Relaxed structures: BaSrF4

One point defect at a time was put into BaSrF4: F vacancy (4-fold site); Sr vacancy; Sr-on-Ba antisite. The perfect cell has 24 atoms. Its lattice was held, and the atoms relaxed.

A neutral F vacancy (4-fold site) in BaSrF4 (R-3m), 24-atom cell, spin-polarized, relaxed in PBE (Quantum ESPRESSO):
{"group": "R3m", "cell": {"a": 8.595, "c": 20.988}, "sites": [["Ba", "3a", 0, 0, 0.5], ["Ba", "9b", 0.0004, 0.5002, 0.5001], ["F", "3a", 0, 0, 0.3705], ["F", "3a", 0, 0, 0.6303], ["F", "3a", 0, 0, 0.88], ["F", "9b", 0.1668, 0.3335, 0.9624], ["F", "9b", 0.1668, 0.3337, 0.2134], ["F", "9b", 0.1669, 0.3338, 0.4534], ["F", "9b", 0.1682, 0.3365, 0.7042], ["Sr", "3a", 0, 0, 0.9984], ["Sr", "9b", 0.0008, 0.5004, 0.0001]]}

A neutral Sr vacancy in BaSrF4 (R-3m), 24-atom cell, spin-polarized, relaxed in PBE (Quantum ESPRESSO):
{"group": "R-3m", "cell": {"a": 8.595, "c": 20.988}, "sites": [["Ba", "3b", 0, 0, 0.5], ["Ba", "9d", 0, 0.5, 0.5], ["F", "6c", 0, 0, 0.1292], ["F", "6c", 0, 0, 0.3727], ["F", "18h", 0.0063, 0.5032, 0.1198], ["F", "18h", 0.0387, 0.5193, 0.3723], ["Sr", "9e", 0, 0.5, 0]]}

A neutral Sr-on-Ba antisite in BaSrF4 (R-3m), 24-atom cell, relaxed in PBE (Quantum ESPRESSO):
{"group": "R-3m", "cell": {"a": 8.595, "c": 20.988}, "sites": [["Ba", "9e", 0, 0.5, 0], ["F", "6c", 0, 0, 0.1263], ["F", "6c", 0, 0, 0.3799], ["F", "18h", 0.0019, 0.5009, 0.8708], ["F", "18h", 0.0117, 0.5058, 0.6218], ["Sr", "3a", 0, 0, 0], ["Sr", "3b", 0, 0, 0.5], ["Sr", "9d", 0, 0.5, 0.5]]}
